Relaxed structures: AgAl6

Films of AgAl6 with (11-20) faces were cut to different thicknesses. Each has the bulk's composition, and bare surfaces. Indices refer to the conventional cell of the ordered crystal (R-3m). On the cubic axes of the simpler crystal in which Al and Ag aren't told apart, (11-20) is of the type {110}. The in-plane lattice was held at the bulk's, and all atoms relaxed.

AgAl6 (R-3m), relaxed in PBEsol:
{"group": "R-3m", "cell": {"a": 2.867, "c": 47.803}, "sites": [["Ag", "3a", 0, 0, 0], ["Al", "6c", 0, 0, 0.1426], ["Al", "6c", 0, 0, 0.2863], ["Al", "6c", 0, 0, 0.4282]]}

The (11-20) surface of AgAl6 (R-3m), 4.3 Å film, relaxed in r2SCAN:
21
Lattice="16.0679 0.0124 0 -0.5106 4.9162 0 0 0 15.8666" pbc="T T F"
Al 11.507 0.337 6.54
Al 2.157 1.041 6.527
Ag -0.255 2.458 6.472
Al 13.4 3.888 6.527
Al 4.05 4.592 6.54
Al 9.017 1.778 6.553
Al 6.54 3.151 6.553
Ag 0 0 7.933
Al 6.788 0.708 7.933
Al 13.688 1.434 7.933
Al 4.288 2.122 7.933
Al 11.27 2.807 7.933
Al 1.869 3.494 7.933
Al 8.77 4.221 7.933
Al 11.507 0.337 9.327
Al 2.157 1.041 9.34
Al 9.017 1.778 9.313
Al 6.54 3.151 9.313
Al 13.4 3.888 9.34
Al 4.05 4.592 9.327
Ag -0.255 2.458 9.395

The (11-20) surface of AgAl6 (R-3m), 4.3 Å film, relaxed in PBEsol:
21
Lattice="16.0198 -0.0001 0 -0.5129 4.9386 0 0 0 15.8666" pbc="T T F"
Al 11.504 0.305 6.534
Al 2.111 1.077 6.517
Al 8.997 1.771 6.545
Ag -0.256 2.469 6.496
Al 6.51 3.168 6.545
Al 13.396 3.861 6.517
Al 4.003 4.634 6.534
Ag 0 0 7.933
Al 6.756 0.714 7.933
Al 13.683 1.4 7.933
Al 4.243 2.156 7.933
Al 11.264 2.782 7.933
Al 1.824 3.539 7.933
Al 8.751 4.224 7.933
Al 11.504 0.305 9.333
Al 2.111 1.077 9.35
Al 8.997 1.771 9.321
Al 6.51 3.168 9.321
Al 13.396 3.861 9.35
Al 4.003 4.634 9.333
Ag -0.256 2.469 9.371

The (11-20) surface of AgAl6 (R-3m), 5.7 Å film, relaxed in r2SCAN:
28
Lattice="16.0679 0.0124 0 -0.5106 4.9162 0 0 0 17.2999" pbc="T T F"
Ag -0.255 2.458 6.525
Al 11.439 0.364 6.596
Al 2.202 0.971 6.587
Al 8.999 1.776 6.603
Al 6.558 3.153 6.603
Al 13.355 3.957 6.587
Al 4.118 4.565 6.596
Ag 0 0 7.764
Al 6.817 0.702 7.903
Al 13.664 1.476 7.88
Al 4.337 2.075 7.905
Al 11.221 2.854 7.905
Al 1.893 3.453 7.88
Al 8.74 4.227 7.903
Al 11.476 0.396 9.395
Al 2.148 0.995 9.42
Al 8.996 1.768 9.397
Al 6.562 3.16 9.397
Al 13.409 3.934 9.42
Al 4.081 4.533 9.395
Ag -0.255 2.458 9.536
Al 6.813 0.695 10.697
Al 13.61 1.499 10.713
Al 4.373 2.107 10.704
Al 11.184 2.822 10.704
Al 1.947 3.43 10.713
Al 8.744 4.234 10.697
Ag 0 0 10.775

The (11-20) surface of AgAl6 (R-3m), 5.7 Å film, relaxed in PBEsol:
28
Lattice="16.0198 -0.0001 0 -0.5129 4.9386 0 0 0 17.2999" pbc="T T F"
Al 11.436 0.307 6.569
Al 2.143 1.037 6.57
Al 8.982 1.748 6.578
Ag -0.256 2.469 6.553
Al 6.524 3.19 6.578
Al 13.364 3.902 6.57
Al 4.071 4.632 6.569
Ag 0 0 7.766
Al 6.782 0.722 7.893
Al 13.66 1.416 7.873
Al 4.291 2.13 7.896
Al 11.216 2.808 7.896
Al 1.847 3.523 7.873
Al 8.725 4.216 7.893
Al 11.472 0.339 9.404
Al 2.103 1.053 9.427
Al 8.982 1.747 9.407
Al 6.525 3.192 9.407
Al 13.404 3.885 9.427
Al 4.035 4.599 9.404
Ag -0.256 2.469 9.534
Ag 0 0 10.747
Al 6.781 0.721 10.722
Al 13.62 1.432 10.73
Al 4.327 2.163 10.731
Al 11.18 2.776 10.731
Al 1.886 3.506 10.73
Al 8.726 4.218 10.722

The (11-20) surface of AgAl6 (R-3m), 7.2 Å film, relaxed in r2SCAN:
35
Lattice="16.0679 0.0124 0 -0.5106 4.9162 0 0 0 18.7332" pbc="T T F"
Ag -0.255 2.458 6.462
Al 11.425 0.354 6.646
Al 2.181 1.091 6.585
Al 13.376 3.838 6.585
Al 4.132 4.574 6.646
Al 9.009 1.757 6.652
Al 6.549 3.171 6.652
Ag 0 0 7.82
Al 13.673 1.417 7.925
Al 1.884 3.512 7.925
Al 6.796 0.721 7.979
Al 4.34 2.109 7.972
Al 11.218 2.82 7.972
Al 8.762 4.207 7.979
Al 11.472 0.376 9.367
Al 2.139 1.085 9.367
Al 9.023 1.745 9.367
Ag -0.255 2.458 9.367
Al 6.534 3.184 9.367
Al 13.418 3.844 9.367
Al 4.085 4.552 9.367
Al 6.796 0.721 10.754
Al 13.673 1.417 10.808
Al 4.34 2.109 10.761
Al 11.218 2.82 10.761
Al 1.884 3.512 10.808
Al 8.762 4.207 10.754
Ag 0 0 10.913
Al 11.425 0.354 12.088
Al 2.181 1.091 12.148
Al 9.009 1.757 12.081
Al 6.549 3.171 12.081
Al 13.376 3.838 12.148
Al 4.132 4.574 12.088
Ag -0.255 2.458 12.272

The (11-20) surface of AgAl6 (R-3m), 7.2 Å film, relaxed in PBEsol:
35
Lattice="16.0198 -0.0001 0 -0.5129 4.9386 0 0 0 18.7332" pbc="T T F"
Ag -0.256 2.469 6.495
Al 11.417 0.328 6.626
Al 2.135 1.118 6.565
Al 8.992 1.751 6.631
Al 6.515 3.188 6.631
Al 13.372 3.82 6.565
Al 4.09 4.611 6.626
Ag 0 0 7.836
Al 13.665 1.394 7.912
Al 1.842 3.545 7.912
Al 6.767 0.727 7.969
Al 4.301 2.132 7.962
Al 11.206 2.806 7.962
Al 8.74 4.212 7.969
Al 11.46 0.353 9.367
Al 2.101 1.109 9.367
Al 9 1.736 9.367
Ag -0.256 2.469 9.367
Al 6.506 3.203 9.367
Al 13.405 3.83 9.367
Al 4.047 4.586 9.367
Al 6.767 0.727 10.764
Al 13.665 1.394 10.822
Al 4.301 2.132 10.771
Al 11.206 2.806 10.771
Al 1.842 3.545 10.822
Al 8.74 4.212 10.764
Ag 0 0 10.897
Al 11.417 0.328 12.107
Al 8.992 1.751 12.102
Al 6.515 3.188 12.102
Al 4.09 4.611 12.107
Al 2.135 1.118 12.168
Ag -0.256 2.469 12.239
Al 13.372 3.82 12.168
